Relaxed structures: Mo2Ni3P

Films of Mo2Ni3P with (10-10) faces were cut to different thicknesses. Each has the bulk's composition, and bare surfaces. Indices refer to the conventional cell of the ordered crystal (P63/mmc). The in-plane lattice was held at the bulk's, and all atoms relaxed.

Mo2Ni3P (P63/mmc), relaxed in PBEsol (VASP):
{"group": "P6_3/mmc", "cell": {"a": 4.698, "c": 7.324}, "sites": [["Mo", "4f", "1/3", "2/3", 0.064], ["Ni", "6h", 0.1681, 0.3362, 0.75], ["P", "2a", 0, 0, 0]]}

The (10-10) surface of Mo2Ni3P (P63/mmc), 4.1 Å film, relaxed in PBEsol (VASP):
12
Lattice="4.6981 0 0 0 7.3237 0 0 0 15.7355" pbc="T T F"
Ni 2.349 1.831 6.595
Mo 0 0.535 6.79
Mo 0 3.126 6.79
Ni 1.159 5.493 7.002
Ni 3.539 5.493 7.002
P 2.349 0 7.868
P 2.349 3.662 7.868
Ni 1.159 1.831 8.733
Ni 3.539 1.831 8.733
Mo 0 4.197 8.945
Mo 0 6.788 8.945
Ni 2.349 5.493 9.14

The (10-10) surface of Mo2Ni3P (P63/mmc), 8.1 Å film, relaxed in PBEsol (VASP):
24
Lattice="4.6981 0 0 0 7.3237 0 0 0 19.8041" pbc="T T F"
Ni 2.349 1.831 6.485
Mo 0 0.513 6.774
Mo 0 3.149 6.774
Ni 1.133 5.493 7.109
Ni 3.565 5.493 7.109
P 2.349 3.681 7.693
P 2.349 7.304 7.693
Ni 1.18 1.831 8.613
Ni 3.518 1.831 8.613
Mo 0 4.101 9.198
Ni 2.349 5.493 9.167
Mo 0 6.885 9.198
Mo 2.349 0.439 10.606
Ni 0 1.831 10.637
Mo 2.349 3.223 10.606
Ni 1.169 5.493 11.191
Ni 3.529 5.493 11.191
P 0 0.02 12.111
P 0 3.642 12.111
Ni 1.216 1.831 12.695
Ni 3.482 1.831 12.695
Mo 2.349 4.174 13.03
Mo 2.349 6.811 13.03
Ni 0 5.493 13.319

The (10-10) surface of Mo2Ni3P (P63/mmc), 12.2 Å film, relaxed in PBEsol (VASP):
36
Lattice="4.6981 0 0 0 7.3237 0 0 0 23.8726" pbc="T T F"
Ni 2.349 1.831 6.472
Mo 0 0.52 6.76
Mo 0 3.142 6.76
Ni 1.133 5.493 7.129
Ni 3.565 5.493 7.129
P 2.349 3.678 7.694
P 2.349 7.307 7.694
Ni 1.183 1.831 8.597
Ni 3.515 1.831 8.597
Mo 0 4.121 9.207
Ni 2.349 5.493 9.186
Mo 0 6.864 9.207
Mo 2.349 0.452 10.594
Ni 0 1.831 10.595
Mo 2.349 3.209 10.594
Ni 1.188 5.493 11.225
Ni 3.51 5.493 11.225
P 0 0 11.936
P 0 3.662 11.936
Ni 1.188 1.831 12.648
Ni 3.51 1.831 12.648
Mo 2.349 4.114 13.279
Ni 0 5.493 13.277
Mo 2.349 6.871 13.279
Mo 0 0.459 14.666
Ni 2.349 1.831 14.687
Mo 0 3.203 14.666
Ni 1.183 5.493 15.275
Ni 3.515 5.493 15.275
P 2.349 0.017 16.179
P 2.349 3.645 16.179
Ni 1.133 1.831 16.743
Ni 3.565 1.831 16.743
Mo 0 4.182 17.112
Mo 0 6.804 17.112
Ni 2.349 5.493 17.401
